Crystal record: MgCdMo2N4 (P-3m1)

MgCdMo2N4 was derived from MgZnMo2N4 (P-3m1) by replacing Zn by Cd.

The geometry is from r2SCAN (VASP, 520 eV cutoff) under symmetry constraints. Single-point runs followed with RPA@r2SCAN (VASP). Values from the machine-learned potential PET-OMat-S follow a separate relaxation.

Computing times, on virtual CPUs of a shared Intel Xeon server
Method | k-points | One run
r2SCAN (VASP) | 15×15×4 | not given
r2SCAN (GPAW) | 15×15×4 | 2.9 min on 8 CPUs
HSE06 (VASP) | 14×14×4 | not given
RPA@r2SCAN (VASP) | n/a | not given
PET-OMat-S | n/a | under 1 s on 1 CPU
PBEsol+DMFT (w2dynamics) | 18×18×4 | not given
One run is the wall time to compute the 8-atom cell from scratch, at fixed geometry with those k-points, plus any analysis of its bands, orbitals and charges, which differs between methods. HSE06 (VASP) takes its exact exchange from every second k-point along each axis. The RPA's time for a cell covers about twenty starts of its program, on the primitive cell and several k-meshes, which count as one run. DMFT's k-points and times are for primitive cells, which can have fewer atoms, and one run covers its bands and all the iterations of its loop.

The RPA's numerical error is about 5 meV per atom in a crystal with a clear gap and 15 in one without, or at times three times that, so it doesn't resolve smaller differences. The density of states is a broadened average over interpolated bands, and can be 20% or more from the value at the Fermi level itself.

The crystal is trigonal, P-3m1 (No. 164), with a = 2.934 Å, c = 11.396 Å. Its sites are N 2d (1/3, 2/3, 0.1224), 2d (1/3, 2/3, 0.3474); Mg 1a (0, 0, 0); Cd 1b (0, 0, 1/2); Mo 2c (0, 0, 0.2371).

At 0 K, PET-OMat-S finds no imaginary vibration in a supercell of 32 atoms.

Method | Formation energy (eV/atom) | Volume per atom (Å³) | Bulk modulus (GPa) | Density of states at E_F (states/eV per atom)
r2SCAN | −0.599 | 10.62 | n/a | 0.05
RPA@r2SCAN | −0.454 | n/a | n/a | n/a
PET-OMat-S | −0.473 | 10.74 | 217 | n/a

It has no band gap in r2SCAN. Dynamical mean-field theory (PBEsol+DMFT in w2dynamics; U = 3.7 eV and J = 0.53 eV on Mo d; a static U of 6 eV on N p) describes the paramagnet at 600 K. Such results depend on U and J, and a gap is typically 0.6 eV off. The paramagnet is an insulator, whose states are 62% Mo d just below the gap and 40% just above. It has a gap of about 0.3 eV and no large unscreened d moment.